Relaxed structures: InGaAs2

One point defect at a time was put into strained InGaAs2: As vacancy; Ga-on-As antisite. The perfect cell has 32 atoms. Its lattice was held, and the atoms relaxed.

InGaAs2 (P-4m2), under +1.5% of biaxial strain in the (001) plane, relaxed in PBE (GPAW):
{"group": "P-4m2", "cell": {"a": 4.277, "c": 5.904}, "sites": [["As", "2g", 0, 0.5, 0.232], ["Ga", "1a", 0, 0, 0], ["In", "1c", 0.5, 0.5, 0.5]]}

A neutral As vacancy in InGaAs2 (P-4m2), under +1.5% of biaxial strain in the (001) plane, 32-atom cell, relaxed in PBE (GPAW):
{"group": "Fmm2", "cell": {"a": 17.109, "b": 17.109, "c": 11.809}, "sites": [["As", "4a", 0, 0, 0.992], ["As", "8b", 0.25, 0.25, 0.4905], ["As", "8c", 0, 0.24, 0.4997], ["As", "8d", 0.2449, 0, 0.9985], ["As", "16e", 0.1196, 0.124, 0.7572], ["As", "16e", 0.1243, 0.1266, 0.2609], ["Ga", "8d", 0.1238, 0, 0.8736], ["Ga", "8d", 0.1458, 0, 0.3619], ["Ga", "16e", 0.1218, 0.248, 0.8791], ["In", "8c", 0, 0.0943, 0.6079], ["In", "8c", 0, 0.1272, 0.1234], ["In", "16e", 0.2469, 0.1274, 0.6294]]}

A neutral Ga-on-As antisite in InGaAs2 (P-4m2), under +1.5% of biaxial strain in the (001) plane, 32-atom cell, relaxed in PBE (GPAW):
{"group": "Fmm2", "cell": {"a": 17.109, "b": 17.109, "c": 11.809}, "sites": [["As", "4a", 0, 0, 0.9927], ["As", "8b", 0.25, 0.25, 0.4898], ["As", "8c", 0, 0.2442, 0.4922], ["As", "8d", 0.2499, 0, 0.9904], ["As", "16e", 0.1262, 0.1248, 0.7621], ["As", "16e", 0.1264, 0.1255, 0.2562], ["Ga", "4a", 0, 0, 0.4776], ["Ga", "8d", 0.1249, 0, 0.878], ["Ga", "8d", 0.1258, 0, 0.374], ["Ga", "16e", 0.1248, 0.2483, 0.3748], ["In", "8c", 0, 0.1185, 0.6333], ["In", "8c", 0, 0.1274, 0.1251], ["In", "16e", 0.2488, 0.1252, 0.623]]}
